Relaxed structures: SrIr2In9

Biaxial strain was applied to SrIr2In9 in the (11-20) plane. Positive strain is tensile. The atoms and the rest of the lattice relaxed, so that the only stress is the imposed one.

SrIr2In9 (P6/mmm), -2.4% biaxial strain in the (11-20) plane, relaxed in r2SCAN (VASP):
{"group": "Cmmm", "cell": {"a": 9.133, "b": 15.105, "c": 4.153}, "sites": [["In", "2b", 0, 0.5, 0], ["In", "4e", 0.25, 0.25, 0], ["In", "4j", 0, 0.1995, 0.5], ["In", "8q", 0.1904, 0.3978, 0.5], ["Ir", "4i", 0, 0.3298, 0], ["Sr", "2a", 0, 0, 0]]}

SrIr2In9 (P6/mmm), -2.4% biaxial strain in the (11-20) plane, relaxed in PBEsol (VASP):
{"group": "Cmmm", "cell": {"a": 9.13, "b": 15.047, "c": 4.089}, "sites": [["In", "2b", 0, 0.5, 0], ["In", "4e", 0.25, 0.25, 0], ["In", "4j", 0, 0.1982, 0.5], ["In", "8q", 0.1904, 0.3981, 0.5], ["Ir", "4i", 0, 0.3294, 0], ["Sr", "2a", 0, 0, 0]]}

SrIr2In9 (P6/mmm), -1.2% biaxial strain in the (11-20) plane, relaxed in r2SCAN (VASP):
{"group": "Cmmm", "cell": {"a": 9.027, "b": 15.291, "c": 4.204}, "sites": [["In", "2b", 0, 0.5, 0], ["In", "4e", 0.25, 0.25, 0], ["In", "4j", 0, 0.2026, 0.5], ["In", "8q", 0.1914, 0.3976, 0.5], ["Ir", "4i", 0, 0.3316, 0], ["Sr", "2a", 0, 0, 0]]}

SrIr2In9 (P6/mmm), -1.2% biaxial strain in the (11-20) plane, relaxed in PBEsol (VASP):
{"group": "Cmmm", "cell": {"a": 9.001, "b": 15.232, "c": 4.139}, "sites": [["In", "2b", 0, 0.5, 0], ["In", "4e", 0.25, 0.25, 0], ["In", "4j", 0, 0.2017, 0.5], ["In", "8q", 0.1921, 0.3979, 0.5], ["Ir", "4i", 0, 0.3315, 0], ["Sr", "2a", 0, 0, 0]]}

SrIr2In9 (P6/mmm), +1.2% biaxial strain in the (11-20) plane, relaxed in r2SCAN (VASP):
{"group": "Cmmm", "cell": {"a": 8.846, "b": 15.662, "c": 4.306}, "sites": [["In", "2b", 0, 0.5, 0], ["In", "4e", 0.25, 0.25, 0], ["In", "4j", 0, 0.208, 0.5], ["In", "8q", 0.1926, 0.397, 0.5], ["Ir", "4i", 0, 0.335, 0], ["Sr", "2a", 0, 0, 0]]}

SrIr2In9 (P6/mmm), +1.2% biaxial strain in the (11-20) plane, relaxed in PBEsol (VASP):
{"group": "Cmmm", "cell": {"a": 8.809, "b": 15.602, "c": 4.24}, "sites": [["In", "2b", 0, 0.5, 0], ["In", "4e", 0.25, 0.25, 0], ["In", "4j", 0, 0.2077, 0.5], ["In", "8q", 0.1935, 0.3972, 0.5], ["Ir", "4i", 0, 0.335, 0], ["Sr", "2a", 0, 0, 0]]}

SrIr2In9 (P6/mmm), +2.4% biaxial strain in the (11-20) plane, relaxed in r2SCAN (VASP):
{"group": "Cmmm", "cell": {"a": 8.756, "b": 15.848, "c": 4.357}, "sites": [["In", "2b", 0, 0.5, 0], ["In", "4e", 0.25, 0.25, 0], ["In", "4j", 0, 0.2107, 0.5], ["In", "8q", 0.1933, 0.3965, 0.5], ["Ir", "4i", 0, 0.3366, 0], ["Sr", "2a", 0, 0, 0]]}

SrIr2In9 (P6/mmm), +2.4% biaxial strain in the (11-20) plane, relaxed in PBEsol (VASP):
{"group": "Cmmm", "cell": {"a": 8.714, "b": 15.787, "c": 4.29}, "sites": [["In", "2b", 0, 0.5, 0], ["In", "4e", 0.25, 0.25, 0], ["In", "4j", 0, 0.2107, 0.5], ["In", "8q", 0.1944, 0.3968, 0.5], ["Ir", "4i", 0, 0.3368, 0], ["Sr", "2a", 0, 0, 0]]}

SrIr2In9 (P6/mmm), +2.4% biaxial strain in the (11-20) plane, other dimensions held, relaxed in r2SCAN (VASP):
{"group": "Cmmm", "cell": {"a": 8.936, "b": 15.848, "c": 4.357}, "sites": [["In", "2b", 0, 0.5, 0], ["In", "4e", 0.25, 0.25, 0], ["In", "4j", 0, 0.2099, 0.5], ["In", "8q", 0.1904, 0.396, 0.5], ["Ir", "4i", 0, 0.3351, 0], ["Sr", "2a", 0, 0, 0]]}

SrIr2In9 (P6/mmm), +2.4% biaxial strain in the (11-20) plane, other dimensions held, relaxed in PBEsol (VASP):
{"group": "Cmmm", "cell": {"a": 8.901, "b": 15.787, "c": 4.29}, "sites": [["In", "2b", 0, 0.5, 0], ["In", "4e", 0.25, 0.25, 0], ["In", "4j", 0, 0.2098, 0.5], ["In", "8q", 0.1911, 0.3962, 0.5], ["Ir", "4i", 0, 0.3351, 0], ["Sr", "2a", 0, 0, 0]]}
